MoWTi2Si2Ge6 (C2)

MoWTi2Si2Ge6 was derived from WTiSiGe3 (C2; itself made from TiGe2 by substitution) by replacing 50% of the W by Mo in an ordered pattern.

r2SCAN: meta-GGA DFT (our DFT code), gave the structure
HSE06: hybrid DFT (our DFT code), relaxed for itself
PBEsol: plane-wave DFT (our DFT code), relaxed for itself

Computing times, on virtual CPUs of a shared AMD EPYC server
Method | k-points | One run
r2SCAN (our DFT code) | 6×5×5 | 2.6 min on 1 CPU
PBEsol (our DFT code) | 6×5×5 | 95 s on 1 CPU
r2SCAN+SOC (our DFT code) | 6×5×5 | 3.7 min on 4 CPUs
HSE06 (our DFT code) | 6×5×5 | 3.6 min on 8 CPUs
One run is the wall time to compute the 12-atom cell from scratch, at fixed geometry with those k-points, plus any analysis of its bands, orbitals and charges, which differs between methods.

HSE06 tends to make a metal's bands too wide and its moments too large, so a GGA is often nearer to measurement. The density of states is a broadened average over interpolated bands, and can be 20% or more from the value at the Fermi level itself.

data_MoWTi2Si2Ge6
_symmetry_space_group_name_H-M 'C2'
_symmetry_Int_Tables_number 5
_cell_length_a 8.645
_cell_length_b 8.633
_cell_length_c 4.837
_cell_angle_alpha 90
_cell_angle_beta 90.05
_cell_angle_gamma 90
loop_
_atom_site_label
_atom_site_fract_x
_atom_site_fract_y
_atom_site_fract_z
Si1 0.2499 0.4023 0.2504
Ti1 0.2501 0.7515 0.2485
Ge1 0 0.6625 0.5
Ge2 0 0.1621 0
Ge3 0.2498 0.0955 0.2512
Ge4 0 0.3422 0.5
Ge5 0 0.8417 0
Mo1 0 0.9964 0.5
W1 0 0.4967 0

Property | Method and value
Formation energy (eV/atom) | r2SCAN gives −0.203, HSE06 gives −0.256, PBEsol gives −0.344
Volume per atom (Å³) | r2SCAN gives 15.04, HSE06 gives 14.92, PBEsol gives 14.77
Bulk modulus (GPa) | HSE06 gives 158, PBEsol gives 158
Density of states within 0.4 eV of E_F (states/eV per atom) | r2SCAN gives 0.38, HSE06 gives 0.27, PBEsol gives 0.44
Shear modulus (GPa) | HSE06 gives 110, PBEsol gives 96
Debye temperature from elasticity (K) | HSE06 gives 495, PBEsol gives 463

It has no band gap in r2SCAN. It has none in HSE06 either. GAM in the program VASP disagrees on the formation energy, giving −0.484 eV/atom.

At 0 K, r2SCAN finds no imaginary vibration at the zone centre.